Relaxed structures: K6MnSe4

In K6MnSe4, the spins of the Mn atoms were started parallel, alternating in sign from one plane of Mn to the next, or absent. The atoms, the lattice and the sizes of the moments relaxed in each state.

K6MnSe4 (P63mc), spins ferromagnetic, relaxed in PBEsol (VASP):
{"group": "P6_3mc", "cell": {"a": 10.144, "c": 7.871}, "sites": [["K", "6c", 0.0559, 0.5279, 0.8667], ["K", "6c", 0.147, 0.2939, 0.5447], ["Mn", "2b", "1/3", "2/3", 0.251], ["Se", "2b", "1/3", "2/3", 0.5734], ["Se", "6c", 0.1959, 0.3918, 0.1514]]}

K6MnSe4 (P63mc), spins alternating (0001) planes, relaxed in PBEsol (VASP):
{"group": "P6_3mc", "cell": {"a": 10.144, "c": 7.87}, "sites": [["K", "6c", 0.0558, 0.5279, 0.1333], ["K", "6c", 0.1469, 0.2939, 0.4552], ["Mn", "2b", "1/3", "2/3", 0.7492], ["Se", "2b", "1/3", "2/3", 0.4268], ["Se", "6c", 0.1959, 0.3919, 0.8486]]}

K6MnSe4 (P63mc), no spin, relaxed in PBEsol (VASP):
{"group": "P6_3mc", "cell": {"a": 10.102, "c": 7.816}, "sites": [["K", "6c", 0.0572, 0.5286, 0.8651], ["K", "6c", 0.1403, 0.2807, 0.5463], ["Mn", "2b", "1/3", "2/3", 0.2522], ["Se", "2b", "1/3", "2/3", 0.5519], ["Se", "6c", 0.2061, 0.4122, 0.1582]]}
